Crystal record: Ag5Pd5Sn2 (Pmmm)

This crystal was modelled from Pd5Sn (Cmmm) by making a 1 + 1 superlattice of Pd and Ag (100) planes.

VASP relaxed the cell in r2SCAN, with PBE PAW potentials (Pd, Ag, Sn_d), a 450 eV cutoff, Gaussian smearing of 0.1 eV. A copy was also relaxed with PBEsol (VASP), the machine-learned potential SevenNet-l3i5 and LAK (VASP).

Computing times, on virtual CPUs of a shared Intel Xeon server
Method | k-points | One run
r2SCAN (VASP) | 8×8×3 | 3.8 min on 4 CPUs
PBEsol (VASP) | 8×8×3 | 3.3 min on 2 CPUs
LAK (VASP) | 8×8×3 | 3 min on 8 CPUs
rMS-RPBEl (VASP) | 8×8×3 | 6.7 min on 2 CPUs
SevenNet-l3i5 | n/a | under 1 s on 1 CPU
One run is the wall time to compute the 12-atom cell from scratch, at fixed geometry with those k-points, plus any analysis of its bands, orbitals and charges, which differs between methods.

Optical values are for the mean permittivity over polarisations, from direct transitions, broadened by 0.1 eV or more, and lack excitons, local fields and phonons. They have a k-mesh of their own (12×12×4), which can leave them a few per cent off. Free electrons have Gaussian fillings of 0.2 eV here, and an assumed damping of 0.1 eV. In tests on known metals, the reflectance of orange or red light was typically 5 points off, but up to 30 in coloured ones such as copper and gold. In tests on known crystals, the index and extinction at 193 nm were typically 0.1 off, and at times 0.6. The density of states is a broadened average over interpolated bands, and can be 20% or more from the value at the Fermi level itself.

Property | r2SCAN | PBEsol | SevenNet-l3i5 | LAK
Formation energy (eV/atom) | −0.205 | −0.233 | −0.224 | −0.159
Volume per atom (Å³) | 16.81 | 16.27 | 17.36 | 18.40
Reflectance at 589 nm (%) | 66.5 | 66.9 | n/a | 63.5
Refractive index at 589 nm | 1.88 | 1.90 | n/a | 1.86
Extinction coefficient at 193 nm | 1.55 | 1.62 | n/a | 1.49
Bulk modulus (GPa) | n/a | n/a | 114 | n/a
Density of states within 0.4 eV of E_F (states/eV per atom) | 0.31 | 0.32 | n/a | 0.32

It has no band gap in r2SCAN.

At 0 K, SevenNet-l3i5 finds no imaginary vibration in a supercell of 48 atoms.

{"space_group": "Pmmm (No. 47)", "abc_angstrom": [4.076, 4.152, 11.917], "angles": [90, 90, 90], "sites": [["Ag", "1a", 0, 0, 0], ["Pd", "1d", 0.5, 0, 0.5], ["Ag", "2q", 0, 0, 0.3291], ["Pd", "2s", 0.5, 0, 0.162], ["Ag", "2r", 0, 0.5, 0.1731], ["Pd", "2t", 0.5, 0.5, 0.3379], ["Sn", "1g", 0, 0.5, 0.5], ["Sn", "1f", 0.5, 0.5, 0]]}